Relaxed structures: Sr2MnO4

A uniaxial stress strained Sr2MnO4 along [110]. Positive strain is tensile. The atoms and the rest of the lattice relaxed, so that the only stress is the imposed one.

Sr2MnO4 (I4/mmm), -2% uniaxial strain along [110], spin-polarized, relaxed in r2SCAN (VASP):
{"group": "Fmmm", "cell": {"a": 5.249, "b": 5.378, "c": 12.579}, "sites": [["Mn", "4a", 0, 0, 0], ["O", "8e", 0.25, 0.25, 0], ["O", "8i", 0, 0, 0.1552], ["Sr", "8i", 0, 0, 0.3554]]}

Sr2MnO4 (I4/mmm), -2% uniaxial strain along [110], spin-polarized, relaxed in PBEsol (VASP):
{"group": "Fmmm", "cell": {"a": 5.205, "b": 5.335, "c": 12.516}, "sites": [["Mn", "4a", 0, 0, 0], ["O", "8e", 0.25, 0.25, 0], ["O", "8i", 0, 0, 0.156], ["Sr", "8i", 0, 0, 0.3552]]}

Sr2MnO4 (I4/mmm), -1% uniaxial strain along [110], spin-polarized, relaxed in r2SCAN (VASP):
{"group": "Fmmm", "cell": {"a": 5.303, "b": 5.366, "c": 12.547}, "sites": [["Mn", "4a", 0, 0, 0], ["O", "8e", 0.25, 0.25, 0], ["O", "8i", 0, 0, 0.1552], ["Sr", "8i", 0, 0, 0.3556]]}

Sr2MnO4 (I4/mmm), -1% uniaxial strain along [110], spin-polarized, relaxed in PBEsol (VASP):
{"group": "Fmmm", "cell": {"a": 5.258, "b": 5.323, "c": 12.483}, "sites": [["Mn", "4a", 0, 0, 0], ["O", "8e", 0.25, 0.25, 0], ["O", "8i", 0, 0, 0.156], ["Sr", "8i", 0, 0, 0.3554]]}

Sr2MnO4 (I4/mmm), +1% uniaxial strain along [110], spin-polarized, relaxed in r2SCAN (VASP):
{"group": "Fmmm", "cell": {"a": 5.346, "b": 5.41, "c": 12.484}, "sites": [["Mn", "4a", 0, 0, 0], ["O", "8e", 0.25, 0.25, 0], ["O", "8i", 0, 0, 0.1552], ["Sr", "8i", 0, 0, 0.3559]]}

Sr2MnO4 (I4/mmm), +1% uniaxial strain along [110], spin-polarized, relaxed in PBEsol (VASP):
{"group": "Fmmm", "cell": {"a": 5.301, "b": 5.364, "c": 12.42}, "sites": [["Mn", "4a", 0, 0, 0], ["O", "8e", 0.25, 0.25, 0], ["O", "8i", 0, 0, 0.156], ["Sr", "8i", 0, 0, 0.3557]]}

Sr2MnO4 (I4/mmm), +2% uniaxial strain along [110], spin-polarized, relaxed in r2SCAN (VASP):
{"group": "Fmmm", "cell": {"a": 5.337, "b": 5.463, "c": 12.453}, "sites": [["Mn", "4a", 0, 0, 0], ["O", "8e", 0.25, 0.25, 0], ["O", "8i", 0, 0, 0.1552], ["Sr", "8i", 0, 0, 0.3561]]}

Sr2MnO4 (I4/mmm), +2% uniaxial strain along [110], spin-polarized, relaxed in PBEsol (VASP):
{"group": "Fmmm", "cell": {"a": 5.292, "b": 5.417, "c": 12.388}, "sites": [["Mn", "4a", 0, 0, 0], ["O", "8e", 0.25, 0.25, 0], ["O", "8i", 0, 0, 0.156], ["Sr", "8i", 0, 0, 0.3559]]}

Sr2MnO4 (I4/mmm), +2% uniaxial strain along [110], other dimensions held, spin-polarized, relaxed in r2SCAN (VASP):
{"group": "Fmmm", "cell": {"a": 5.356, "b": 5.463, "c": 12.516}, "sites": [["Mn", "4a", 0, 0, 0], ["O", "8e", 0.25, 0.25, 0], ["O", "8i", 0, 0, 0.1548], ["Sr", "8i", 0, 0, 0.3563]]}

Sr2MnO4 (I4/mmm), +2% uniaxial strain along [110], other dimensions held, spin-polarized, relaxed in PBEsol (VASP):
{"group": "Fmmm", "cell": {"a": 5.312, "b": 5.417, "c": 12.451}, "sites": [["Mn", "4a", 0, 0, 0], ["O", "8e", 0.25, 0.25, 0], ["O", "8i", 0, 0, 0.1556], ["Sr", "8i", 0, 0, 0.3561]]}
